Relaxed structures: NaZnP

A uniaxial stress strained NaZnP along [001]. Positive strain is tensile. Indices refer to the conventional cell of the ordered crystal (P4/nmm). The atoms and the rest of the lattice relaxed, so that the only stress is the imposed one.

NaZnP (P4/nmm), -3% uniaxial strain along [001], relaxed in PBEsol (VASP):
{"group": "P4/nmm", "origin": 2, "cell": {"a": 4.033, "c": 6.641}, "sites": [["Na", "2c", 0.25, 0.25, 0.645], ["P", "2c", 0.25, 0.25, 0.2145], ["Zn", "2a", 0.25, 0.75, 0]]}

NaZnP (P4/nmm), -1.5% uniaxial strain along [001], relaxed in PBEsol (VASP):
{"group": "P4/nmm", "origin": 2, "cell": {"a": 4.019, "c": 6.744}, "sites": [["Na", "2c", 0.25, 0.25, 0.6446], ["P", "2c", 0.25, 0.25, 0.2133], ["Zn", "2a", 0.25, 0.75, 0]]}

NaZnP (P4/nmm), +1.5% uniaxial strain along [001], relaxed in PBEsol (VASP):
{"group": "P4/nmm", "origin": 2, "cell": {"a": 3.997, "c": 6.949}, "sites": [["Na", "2c", 0.25, 0.25, 0.6451], ["P", "2c", 0.25, 0.25, 0.2104], ["Zn", "2a", 0.25, 0.75, 0]]}

NaZnP (P4/nmm), +3% uniaxial strain along [001], relaxed in PBEsol (VASP):
{"group": "P4/nmm", "origin": 2, "cell": {"a": 3.988, "c": 7.052}, "sites": [["Na", "2c", 0.25, 0.25, 0.6464], ["P", "2c", 0.25, 0.25, 0.2087], ["Zn", "2a", 0.25, 0.75, 0]]}

NaZnP (P4/nmm), +3% uniaxial strain along [001], other dimensions held, relaxed in PBEsol (VASP):
{"group": "P4/nmm", "origin": 2, "cell": {"a": 4.008, "c": 7.052}, "sites": [["Na", "2c", 0.25, 0.25, 0.6468], ["P", "2c", 0.25, 0.25, 0.208], ["Zn", "2a", 0.25, 0.75, 0]]}
